Relaxed structures: Ti5Nb5Ge6

A uniaxial stress strained Ti5Nb5Ge6 along [100]. Positive strain is tensile. Indices refer to the conventional cell of the ordered crystal (Amm2). On the hexagonal axes of the simpler crystal in which Ti and Nb aren't told apart, [100] is of the type <0001>. The atoms and the rest of the lattice relaxed, so that the only stress is the imposed one.

Ti5Nb5Ge6 (Amm2), relaxed in PBEsol (Quantum ESPRESSO):
{"group": "Amm2", "cell": {"a": 5.262, "b": 13.116, "c": 7.612}, "sites": [["Ge", "2a", 0, 0, 0.6174], ["Ge", "2b", 0.5, 0, 0.3792], ["Ge", "4d", 0, 0.1913, 0.1919], ["Ge", "4e", 0.5, 0.1937, 0.8089], ["Nb", "2b", 0.5, 0, 0.7383], ["Nb", "8f", 0.2496, 0.1664, 0.5005], ["Ti", "2a", 0, 0, 0.26], ["Ti", "4d", 0, 0.1274, 0.8731], ["Ti", "4e", 0.5, 0.1286, 0.1276]]}

Ti5Nb5Ge6 (Amm2), +1.2% uniaxial strain along [100], relaxed in PBEsol (Quantum ESPRESSO):
{"group": "Amm2", "cell": {"a": 5.325, "b": 13.091, "c": 7.596}, "sites": [["Ge", "2a", 0, 0, 0.6176], ["Ge", "2b", 0.5, 0, 0.3793], ["Ge", "4d", 0, 0.1914, 0.1919], ["Ge", "4e", 0.5, 0.1938, 0.8088], ["Nb", "2b", 0.5, 0, 0.7378], ["Nb", "8f", 0.2496, 0.1664, 0.5006], ["Ti", "2a", 0, 0, 0.2607], ["Ti", "4d", 0, 0.128, 0.8728], ["Ti", "4e", 0.5, 0.129, 0.1277]]}

Ti5Nb5Ge6 (Amm2), +2.4% uniaxial strain along [100], relaxed in PBEsol (Quantum ESPRESSO):
{"group": "Amm2", "cell": {"a": 5.388, "b": 13.068, "c": 7.581}, "sites": [["Ge", "2a", 0, 0, 0.6177], ["Ge", "2b", 0.5, 0, 0.3793], ["Ge", "4d", 0, 0.1914, 0.192], ["Ge", "4e", 0.5, 0.194, 0.8087], ["Nb", "2b", 0.5, 0, 0.7374], ["Nb", "8f", 0.2496, 0.1664, 0.5006], ["Ti", "2a", 0, 0, 0.2613], ["Ti", "4d", 0, 0.1284, 0.8725], ["Ti", "4e", 0.5, 0.1292, 0.1278]]}

Ti5Nb5Ge6 (Amm2), +3.6% uniaxial strain along [100], relaxed in PBEsol (Quantum ESPRESSO):
{"group": "Amm2", "cell": {"a": 5.451, "b": 13.044, "c": 7.566}, "sites": [["Ge", "2a", 0, 0, 0.6178], ["Ge", "2b", 0.5, 0, 0.3795], ["Ge", "4d", 0, 0.1915, 0.1922], ["Ge", "4e", 0.5, 0.1941, 0.8085], ["Nb", "2b", 0.5, 0, 0.7372], ["Nb", "8f", 0.2496, 0.1663, 0.5006], ["Ti", "2a", 0, 0, 0.2617], ["Ti", "4d", 0, 0.1287, 0.8724], ["Ti", "4e", 0.5, 0.1294, 0.1278]]}

Ti5Nb5Ge6 (Amm2), +3.6% uniaxial strain along [100], other dimensions held, relaxed in PBEsol (Quantum ESPRESSO):
{"group": "Amm2", "cell": {"a": 5.451, "b": 13.116, "c": 7.612}, "sites": [["Ge", "2a", 0, 0, 0.6183], ["Ge", "2b", 0.5, 0, 0.3789], ["Ge", "4d", 0, 0.1913, 0.1919], ["Ge", "4e", 0.5, 0.1936, 0.8089], ["Nb", "2b", 0.5, 0, 0.7356], ["Nb", "8f", 0.2497, 0.1664, 0.5005], ["Ti", "2a", 0, 0, 0.2629], ["Ti", "4d", 0, 0.1292, 0.8718], ["Ti", "4e", 0.5, 0.1301, 0.1286]]}
